Computed properties of C11H12FAtN4O3 (P1)

This crystal was built from C11H12FIN4O3 (P1) by replacing I by At. The last HSE06+D3 run on this cell left a force of 0.13 eV/Å, so it isn't at rest in the electronic state that this run found.

How was it computed?
HSE06+D3: hybrid DFT (VASP), gave the structure
r2SCAN+rVV10: meta-GGA DFT (VASP), at the HSE06+D3 geometry

Computing times, on virtual CPUs of a shared AMD EPYC server
Method | k-points | One run
HSE06+D3 (VASP) | 3×3×2 | not given
r2SCAN+D3(BJ) (our DFT code) | 4×3×2 | 1.9 min on 1 CPU
r2SCAN+rVV10 (VASP) | 4×3×2 | not given
TASK (VASP) | 4×3×2 | not given
revM11 (VASP) | 2×2×1 | not given
One run is the wall time to compute the 32-atom cell from scratch, at fixed geometry with those k-points, plus any analysis of its bands, orbitals and charges, which differs between methods. Semilocal runs correct the energies, forces and stresses of HSE06+D3 (VASP) for a coarse k-mesh, and a single run's time leaves them out.

Spin-orbit coupling splits the 6p bands of At by 2 eV or more, so the gaps, masses and densities of states of a method without it are rough. HSE06+D3 (VASP): In tests on layered crystals, this functional mostly had a layer's own lattice within 1%, but put the layers 2 to 3% too far apart. The HSE06+D3 k-mesh is coarse, which can put its gap about 0.05 eV off.

What does the calculation predict?
Property | HSE06+D3 | r2SCAN+rVV10
Band gap (eV) | 3.89 | 3.12
Volume per atom (Å³) | 10.22 | n/a
Harmonic-mean electron mass (m_e) | 1.815 | 1.880
Harmonic-mean hole mass (m_e) | 2.45 | 2.39

In HSE06+D3 the gap is indirect; the valence edge is mainly C p, At p and N p. revM11 typically makes a semiconductor's gap 4.3 eV too wide. The hybrid revM11 in the program VASP disagrees on the band gap, giving 9.20 eV. TASK in the program VASP disagrees on the harmonic-mean electron mass, giving 2.560 m_e.

What is known of its stability?
At 0 K, rVV10 in our DFT code finds no imaginary vibration at the zone centre.

Where are the atoms?
The crystal is triclinic (P1). Its primitive cell in extended XYZ format, in Å:
32
Lattice="1.6944 0.128 5.359 6.866 0.0633 -0.0515 1.0001 8.9033 1.1016" pbc="T T T"
H 2.205 1.175 2.908
H 0.868 1.913 2.097
H 4.497 0.431 0.674
H 3.015 7.167 4.859
H 4.081 4.431 5.378
H 5.076 6.138 3.244
H 7.746 7.231 5.724
H 6.595 0.188 3.113
H 4.269 1.219 4.116
H 3.775 8.192 2.086
H 1.592 7.353 1.578
H 0.65 0.206 0.225
C 6.465 4.474 2.796
C 7.792 4.255 3.289
C 1.859 3.134 3.371
C 3.161 4.371 4.806
C 8.105 5.346 4.108
C 6.028 5.646 3.338
C 6.849 7.233 5.094
C 6.662 8.617 4.507
C 4.94 0.458 4.514
C 3.509 8.117 1.023
C 3.689 8.273 6.295
N 1.705 2.012 2.647
N 2.947 3.236 4.151
N 2.38 5.448 4.837
N 7.027 6.187 4.138
O 5.682 7 5.863
O 5.894 1.132 5.314
O 3.21 8.124 4.978
F 5.836 8.515 3.376
At 5.295 3.211 1.48